Relaxed structures: In5P2AsSb2

One point defect at a time was put into In5P2AsSb2: P vacancy (site 2 of 2); In vacancy (next to 1 As and 3 Sb); In vacancy (next to 1 P and 3 Sb). The perfect cell has 30 atoms. Its lattice was held, and the atoms relaxed.

A neutral P vacancy (site 2 of 2) in In5P2AsSb2 (Cm), 30-atom cell, relaxed in r2SCAN:
29
Lattice="6.5821 -3.8002 0 0 7.6003 0 0 -2.5334 17.9686" pbc="T T T"
In 2.251 3.766 0.444
In 6.525 3.766 0.444
In 4.388 0.093 0.458
P 2.196 -1.265 1.031
P 6.58 -1.265 1.031
In 4.388 2.527 3.091
In 2.193 -1.273 3.587
In 0.001 2.527 3.587
P 4.388 -2.594 4.252
P 2.243 1.287 4.252
P 6.533 1.287 4.252
In 4.388 -2.589 6.811
In 2.249 1.295 6.809
In 6.527 1.295 6.809
Sb 0.038 0.022 7.963
Sb 4.388 -0.038 7.978
Sb 2.156 3.823 7.963
In 0.006 0.003 10.821
In 4.388 -0.008 10.84
In 2.188 3.804 10.821
As 2.186 -1.271 11.719
As 0.008 2.529 11.719
As 4.388 2.54 11.695
In 2.199 -1.266 14.384
In 6.577 -1.266 14.384
In 4.388 2.533 14.362
Sb 4.388 -2.52 15.531
Sb 2.214 1.262 15.522
Sb 6.562 1.262 15.522

A neutral P vacancy (site 2 of 2) in In5P2AsSb2 (Cm), 30-atom cell, relaxed in PBEsol:
29
Lattice="6.549 -3.781 0 0 7.5621 0 0 -2.5207 17.8787" pbc="T T T"
In 4.366 0.14 0.488
In 2.281 3.723 0.474
In 6.451 3.723 0.474
P 2.185 -1.259 1.007
P 6.546 -1.259 1.007
In 4.366 2.513 3.122
In 2.182 -1.269 3.556
In 0.001 2.512 3.556
P 4.366 -2.583 4.214
P 2.233 1.279 4.214
P 6.499 1.279 4.214
In 4.366 -2.58 6.759
In 2.245 1.295 6.757
In 6.487 1.295 6.757
Sb 0.044 0.028 7.922
Sb 4.366 -0.043 7.939
Sb 2.138 3.809 7.922
In 0.007 0.004 10.769
In 4.366 -0.01 10.791
In 2.176 3.785 10.769
As 4.366 2.527 11.624
As 2.174 -1.264 11.653
As 0.009 2.517 11.653
In 2.196 -1.256 14.306
In 6.536 -1.256 14.306
In 4.366 2.511 14.278
Sb 4.366 -2.516 15.477
Sb 2.199 1.259 15.467
Sb 6.533 1.259 15.467

A neutral In vacancy (next to 1 As and 3 Sb) in In5P2AsSb2 (Cm), 30-atom cell, spin-polarized, relaxed in r2SCAN:
29
Lattice="6.5821 -3.8002 0 0 7.6003 0 0 -2.5334 17.9686" pbc="T T T"
In 4.413 0.016 0.133
In 2.169 3.816 0.133
In 0 7.572 0.129
P 2.216 -1.251 0.953
P 0 2.508 0.952
P 4.366 2.549 0.953
In 2.206 -1.263 3.521
In 0 2.516 3.522
In 4.376 2.538 3.521
P 4.387 -2.536 4.333
P 2.196 1.264 4.333
P 0 5.065 4.296
In 4.392 -2.532 6.891
In 2.19 1.268 6.891
In 0 5.057 6.859
Sb 0 -0.009 8.067
Sb 4.396 0.003 8.072
Sb 2.186 3.803 8.072
In 4.44 -0.028 10.978
In 0 0.058 10.97
In 2.142 3.772 10.978
As 2.193 -1.264 11.767
As 4.389 2.536 11.767
As 0 2.531 11.955
In 2.192 -1.265 14.474
In 4.39 2.536 14.474
Sb 4.844 -2.264 15.264
Sb 1.738 1.536 15.264
Sb 0 4.533 15.261

A neutral In vacancy (next to 1 As and 3 Sb) in In5P2AsSb2 (Cm), 30-atom cell, spin-polarized, relaxed in PBEsol:
29
Lattice="6.549 -3.781 0 0 7.5621 0 0 -2.5207 17.8787" pbc="T T T"
In 4.396 0.021 0.111
In 2.153 3.802 0.111
In 0 7.532 0.104
P 2.208 -1.24 0.923
P 0 2.493 0.926
P 4.341 2.542 0.923
In 2.195 -1.253 3.491
In 0 2.505 3.497
In 4.354 2.528 3.491
P 4.363 -2.521 4.305
P 2.186 1.26 4.305
P 0 5.045 4.265
In 0 5.042 6.823
In 4.366 -2.519 6.858
In 2.183 1.262 6.858
Sb 0 0.003 8.053
Sb 4.38 0.005 8.052
Sb 2.169 3.786 8.052
In 4.444 -0.048 10.957
In 0 0.078 10.953
In 2.105 3.733 10.957
As 2.183 -1.264 11.705
As 4.366 2.517 11.705
As 0 2.51 12.036
In 2.182 -1.262 14.404
In 4.367 2.519 14.404
Sb 4.867 -2.23 15.148
Sb 1.682 1.551 15.148
Sb 0 4.454 15.141

A neutral In vacancy (next to 1 P and 3 Sb) in In5P2AsSb2 (Cm), 30-atom cell, spin-polarized, relaxed in r2SCAN:
29
Lattice="6.5821 -3.8002 0 0 7.6003 0 0 -2.5334 17.9686" pbc="T T T"
In 0.002 0.003 0.341
In 4.386 0.003 0.341
In 2.194 3.798 0.315
P 2.194 -1.267 1.089
P 0.004 2.536 1.092
P 4.384 2.536 1.092
In 2.194 -1.247 3.707
In 0.023 2.522 3.712
In 4.365 2.522 3.712
P 4.388 -2.533 4.442
P 0 5.067 4.442
P 2.194 1.262 4.468
In 4.386 -2.533 7.052
In 0.002 5.067 7.052
Sb 0.457 0.272 7.853
Sb 3.931 0.272 7.853
Sb 2.194 3.258 7.85
In 0.027 0.019 10.679
In 4.361 0.019 10.679
In 2.194 3.763 10.676
As 2.194 -1.296 11.595
As 6.557 -1.251 11.605
As 4.413 2.549 11.605
In 2.194 -1.286 14.226
In 6.567 -1.259 14.238
In 4.403 2.541 14.238
Sb 4.385 -2.532 15.434
Sb 2.194 1.261 15.393
Sb 0.003 5.068 15.434

A neutral In vacancy (next to 1 P and 3 Sb) in In5P2AsSb2 (Cm), 30-atom cell, spin-polarized, relaxed in PBEsol:
29
Lattice="6.549 -3.781 0 0 7.5621 0 0 -2.5207 17.8787" pbc="T T T"
In 2.183 3.785 0.337
In 6.548 -3.779 0.367
In 4.367 0.002 0.367
P 2.183 -1.254 1.101
P 0.01 2.522 1.103
P 4.356 2.522 1.103
In 2.183 -1.2 3.714
In 0.061 2.484 3.718
In 4.305 2.484 3.718
P 4.366 -2.523 4.398
P 0 5.039 4.398
P 2.183 1.251 4.624
In 4.368 -2.516 6.987
In 6.547 1.265 6.987
Sb 0.528 0.314 7.773
Sb 3.838 0.314 7.773
Sb 2.183 3.172 7.772
In 0.036 0.022 10.598
In 4.33 0.022 10.598
In 2.183 3.741 10.596
As 2.183 -1.295 11.524
As 6.52 -1.241 11.52
As 4.395 2.54 11.52
In 6.532 -1.254 14.15
In 4.383 2.527 14.15
In 2.183 -1.288 14.158
Sb 2.183 1.258 15.317
Sb 4.371 -2.526 15.366
Sb 6.544 1.255 15.366
